Monoclinic Ca3Zn2CdS3Se3 from first principles

Ca3Zn2CdS3Se3 was built from MgZnSSe (Cm; itself made from ZnS by substitution) by replacing 33.3% of the Zn by Cd in an ordered pattern, then replacing Mg by Ca.

The geometry is from HSE06 (VASP, 450 eV cutoff) under symmetry constraints. Values from r2SCAN (VASP) and the machine-learned potential MACE-MPA-0 follow a separate relaxation.

Computing times, on virtual CPUs of a shared Intel Xeon server
Method | k-points | One run
HSE06 (VASP) | 3×3×2 | 6.6 min on 16 CPUs
r2SCAN (VASP) | 6×6×3 | 4.6 min on 8 CPUs
MACE-MPA-0 | n/a | under 1 s on 1 CPU
One run is the wall time to compute the 12-atom cell from scratch, at fixed geometry with those k-points, plus any analysis of its bands, orbitals and charges, which differs between methods. Semilocal runs correct the energies, forces and stresses of HSE06 (VASP) for a coarse k-mesh, and a single run's time leaves them out.

The formation energy's elemental references include the S8 molecule. The HSE06 k-mesh is coarse, which can put its gap about 0.1 eV off.

The crystal is monoclinic (Cm). Its primitive cell in POSCAR format:
Ca3Zn2CdS3Se3
1.0
0 -4.3194 0
-7.3162 2.1597 -0.6059
1.7827 0 -9.9187
Ca S Cd Zn Se
3 3 1 2 3
Direct
0.066 0.1321 0.2385
0.7721 0.5441 0.5978
0.3501 0.7003 0.2931
0.8833 0.7667 0.8293
0.4837 0.9674 0.1228
0.1974 0.3949 0.4642
0.7349 0.4698 0.9414
0.4548 0.9096 0.8946
0.0723 0.1446 0.6048
0.2127 0.4255 0.0767
0.9326 0.8652 0.4473
0.5899 0.1799 0.7395

Property | Method and value
Band gap (eV) | HSE06 gives 2.54, r2SCAN gives 2.04
Formation energy (eV/atom) | HSE06 gives −1.397, r2SCAN gives −1.454, MACE-MPA-0 gives −1.265
Volume per atom (Å³) | HSE06 gives 26.51, r2SCAN gives 26.25, MACE-MPA-0 gives 27.10
Bulk modulus (GPa) | MACE-MPA-0 gives 38
Harmonic-mean electron mass (m_e) | r2SCAN gives 0.241

In HSE06 the gap is direct; the valence edge is mainly Se p and S p.

At 0 K, MACE-MPA-0 finds no imaginary vibration in a supercell of 24 atoms.